Orthorhombic Co2Pd3Sb2 from first principles

The starting structure is that of Pd5Bi2 (C2/m), with the Pd on one of its sites replaced by Co, and Bi replaced by Sb.

Method
VASP relaxed the atoms and the lattice in PBE, with PBE PAW potentials (Co, Pd, Sb), a 520 eV cutoff, Gaussian smearing of 0.1 eV and 5×5×5 k-points along the computed cell's own vectors. The spins are collinear and spin–orbit coupling is left out, so no moment has an orbital part. An atom's moment is the part within a sphere round it, so the atoms' moments needn't add up to the cell's.

Computing times, on virtual CPUs of a shared server
Method | k-points | Work | Runs | Total CPU time
PBE (VASP) | 5×5×5 | 1 cell of 14 atoms, relaxed | 7 | 7.6 h
A total includes any relaxation, mostly from another method's geometry, and further runs for band edges, spin states, other properties or references, whose cells and meshes can differ.

The PBE formation energy is against the pure elements, each relaxed by the same method, and has no fitted corrections. In a test on known compounds, such values lay typically 0.05 eV per atom from measured enthalpies, and over 0.18 in one case of ten. It doesn't show whether the crystal is stable against other compounds.

Results
Net spin moment of the 14-atom cell: PBE gives 0.00 μB
Formation energy: PBE gives −0.180 eV/atom
Volume: PBE gives 15.78 Å³ per atom

In PBE the state given has no atom with a moment of 0.1 μB or more, and no gap or one of under 0.1 eV. Its spins started with sizes of 2.5 μB on Co. The crystal was first relaxed from a start with parallel spins, and two other patterns of signs were then tried at that geometry. Both ended with much the same moments as the first. An order that wasn't tried may lie lower. The relaxation kept the symmetry of the atoms and their starting spins. Any distortions of under 0.02 Å were then averaged out. The crystal started in the space group C2/m and ended in Ibam.

Structure
The crystal is orthorhombic, Ibam (No. 72), with a = 6.546 Å, b = 11.920 Å, c = 5.662 Å. These and the sites are of the conventional cell, and the computed one has 14 atoms.

Element | Site | Position | Spin moment in PBE (μB)
Co | 8g | 0, 0.2688, 1/4 | 0.00
Pd | 4b | 0, 1/2, 1/4 | 0.00
Pd | 8j | 0.3209, 0.4001, 0 | 0.00
Sb | 8j | 0.2296, 0.1363, 0 | 0.00